Relaxed structures: Pb7SeTe6

One point defect at a time was put into Pb7SeTe6: Pb vacancy (site 2 of 4); Te-on-Pb antisite (site 2 of 4); Pb vacancy (site 3 of 4). The perfect cell has 28 atoms. Its lattice was held, and the atoms relaxed.

Pb7SeTe6 (I4/mmm), relaxed in r2SCAN:
{"group": "I4/mmm", "cell": {"a": 4.59, "c": 45.375}, "sites": [["Pb", "2b", 0, 0, 0.5], ["Pb", "4e", 0, 0, 0.0681], ["Pb", "4e", 0, 0, 0.2132], ["Pb", "4e", 0, 0, 0.3572], ["Se", "2a", 0, 0, 0], ["Te", "4e", 0, 0, 0.1414], ["Te", "4e", 0, 0, 0.2857], ["Te", "4e", 0, 0, 0.4292]]}

Pb7SeTe6 (I4/mmm), relaxed in PBEsol:
{"group": "I4/mmm", "cell": {"a": 4.526, "c": 44.758}, "sites": [["Pb", "2b", 0, 0, 0.5], ["Pb", "4e", 0, 0, 0.0682], ["Pb", "4e", 0, 0, 0.2131], ["Pb", "4e", 0, 0, 0.357], ["Se", "2a", 0, 0, 0], ["Te", "4e", 0, 0, 0.1412], ["Te", "4e", 0, 0, 0.2854], ["Te", "4e", 0, 0, 0.4289]]}

A neutral Pb vacancy (site 2 of 4) in Pb7SeTe6 (I4/mmm), 28-atom cell, relaxed in r2SCAN:
27
Lattice="-4.5903 4.5903 0 -4.5903 -4.5903 0 2.2951 2.2951 22.6876" pbc="T T T"
Pb -2.291 2.025 0.006
Pb -4.6 0 3.127
Te -6.854 2.304 3.227
Te -2.26 2.312 3.205
Pb -4.589 4.563 3.231
Te -4.557 0.01 6.416
Pb -6.897 2.274 6.397
Pb -2.292 2.286 6.447
Te -4.567 4.597 6.397
Pb -4.561 0.001 9.656
Te -6.86 2.278 9.712
Te -2.269 2.329 9.704
Pb -0.051 0 9.841
Te -0.04 0.011 12.941
Pb -6.915 2.143 12.886
Pb -2.331 2.459 12.898
Te -4.468 0.012 12.952
Pb -4.337 -0.011 16.207
Te -7.009 1.377 16.251
Te -2.416 3.182 16.26
Te -0.051 0.034 19.482
Te -4.471 0.055 19.457
Pb -6.938 2.189 19.702
Pb -2.346 2.444 19.681
Pb -0.275 -0.023 22.583
Se -2.353 -2.173 22.664
Se -2.162 2.3 22.685

A neutral Pb vacancy (site 2 of 4) in Pb7SeTe6 (I4/mmm), 28-atom cell, relaxed in PBEsol:
27
Lattice="-4.5261 4.5261 0 -4.5261 -4.5261 0 2.263 2.263 22.379" pbc="T T T"
Se -4.561 -4.474 0.003
Pb -2.247 2.047 0.006
Pb -4.524 0.007 3.062
Te -2.254 -2.253 3.159
Te -2.244 2.279 3.166
Pb -4.523 4.513 3.163
Te -4.512 0.01 6.321
Te 0.002 0.007 6.344
Pb -6.797 2.252 6.321
Pb -2.26 2.265 6.374
Pb -4.503 0.004 9.513
Te -6.787 2.244 9.574
Te -2.263 2.302 9.584
Pb -0.055 0.006 9.715
Pb -6.793 2.118 12.738
Te -4.401 0.012 12.776
Te -0.074 0.014 12.82
Pb -2.271 2.428 12.755
Pb -4.259 -0.03 15.971
Te -6.928 1.402 16.045
Te -2.428 3.137 16.045
Te -4.396 0.028 19.18
Te -0.071 0.019 19.158
Pb -6.797 2.142 19.415
Pb -2.265 2.402 19.384
Pb -0.197 -0.032 22.265
Se -2.182 2.271 22.372

A neutral Te-on-Pb antisite (site 2 of 4) in Pb7SeTe6 (I4/mmm), 28-atom cell, relaxed in r2SCAN:
28
Lattice="-4.5903 4.5903 0 -4.5903 -4.5903 0 2.2951 2.2951 22.6876" pbc="T T T"
Pb -2.295 -2.295 0.027
Se -4.59 0 0.03
Pb -2.295 2.295 0.002
Pb -4.59 0 3.111
Pb 0 0 3.136
Te -2.295 2.295 3.192
Te -2.295 -2.295 3.274
Te 0 0 6.345
Te -4.59 0 6.432
Pb -2.295 -2.295 6.468
Pb -2.295 2.295 6.459
Te -2.295 -2.295 9.727
Pb -4.59 0 9.667
Pb 0 0 9.67
Te -2.295 2.295 9.69
Te 0 0 12.796
Pb -2.295 2.295 12.943
Pb -2.295 -2.295 12.954
Te -4.59 0 12.965
Pb -4.59 0 16.198
Te 0 0 16.223
Te -2.295 -2.295 16.258
Te -2.295 2.295 16.267
Te -4.59 0 19.46
Te 0 0 19.624
Pb -2.295 -2.295 19.678
Pb -2.295 2.295 19.668
Se -2.295 -2.295 22.676

A neutral Te-on-Pb antisite (site 2 of 4) in Pb7SeTe6 (I4/mmm), 28-atom cell, relaxed in PBEsol:
28
Lattice="-4.5261 4.5261 0 -4.5261 -4.5261 0 2.263 2.263 22.379" pbc="T T T"
Pb -2.263 -2.263 0.018
Se -4.526 0 0.034
Se 0 0 0.003
Pb -2.263 2.263 0.001
Pb -4.526 0 3.072
Pb 0 0 3.08
Te -2.263 -2.263 3.218
Te -2.263 2.263 3.164
Te -4.526 0 6.341
Te 0 0 6.278
Pb -2.263 -2.263 6.383
Pb -2.263 2.263 6.373
Pb -4.526 0 9.533
Pb 0 0 9.535
Te -2.263 -2.263 9.597
Te -2.263 2.263 9.573
Te 0 0 12.664
Pb -2.263 -2.263 12.78
Te -4.526 0 12.782
Pb -2.263 2.263 12.774
Te -2.263 -2.263 16.046
Pb -4.526 0 15.97
Te 0 0 15.996
Te -2.263 2.263 16.055
Te -4.526 0 19.18
Te 0 0 19.296
Pb -2.263 -2.263 19.4
Pb -2.263 2.263 19.402

A neutral Pb vacancy (site 3 of 4) in Pb7SeTe6 (I4/mmm), 28-atom cell, relaxed in r2SCAN:
27
Lattice="-4.5903 4.5903 0 -4.5903 -4.5903 0 2.2951 2.2951 22.6876" pbc="T T T"
Pb -2.354 -2.019 0.026
Pb -2.57 2.313 0.046
Se -4.437 0.038 0.051
Pb -4.59 0.017 3.033
Pb -0.02 0.016 3.113
Te -6.881 2.27 3.235
Te -2.268 2.296 3.203
Te -4.581 0.012 6.426
Te -4.581 4.553 6.401
Pb -2.325 -2.276 6.453
Pb -2.236 2.29 6.584
Pb -4.554 0.111 9.57
Pb -4.543 4.437 9.59
Te -2.388 -2.323 9.73
Te -2.224 2.271 9.695
Pb -2.504 -2.302 13.007
Te -4.41 0.926 12.969
Te -4.428 3.711 12.969
Te -2.415 -2.332 16.265
Pb -4.592 0.136 16.301
Te -2.275 2.262 16.317
Pb -4.582 4.449 16.317
Pb -2.288 2.277 19.408
Te -4.615 -0.018 19.46
Te -4.631 4.528 19.486
Pb -2.349 -2.305 19.62
Se -2.37 6.733 22.68

A neutral Pb vacancy (site 3 of 4) in Pb7SeTe6 (I4/mmm), 28-atom cell, relaxed in PBEsol:
27
Lattice="-4.5261 4.5261 0 -4.5261 -4.5261 0 2.263 2.263 22.379" pbc="T T T"
Pb -2.326 -2.046 0.011
Se -4.429 0.024 0.009
Pb -2.481 2.269 0.047
Pb -4.531 0.007 2.99
Pb -0.017 0.001 3.058
Te -6.79 2.243 3.196
Te -2.247 2.26 3.2
Te -4.517 0.021 6.316
Te -4.511 4.487 6.314
Pb -2.294 -2.252 6.375
Pb -2.207 2.255 6.518
Pb -4.522 0.111 9.457
Pb -4.519 4.379 9.476
Te -2.37 -2.284 9.615
Te -2.175 2.242 9.63
Pb -2.481 -2.261 12.837
Te -4.323 0.863 12.785
Te -4.317 3.657 12.785
Te -2.393 -2.282 16.046
Pb -4.551 0.131 16.057
Te -2.22 2.244 16.053
Pb -4.546 4.381 16.051
Te -4.537 0.002 19.207
Pb -2.249 2.254 19.154
Te -4.546 4.481 19.209
Pb -2.307 -2.269 19.351
Se -2.32 6.703 22.374
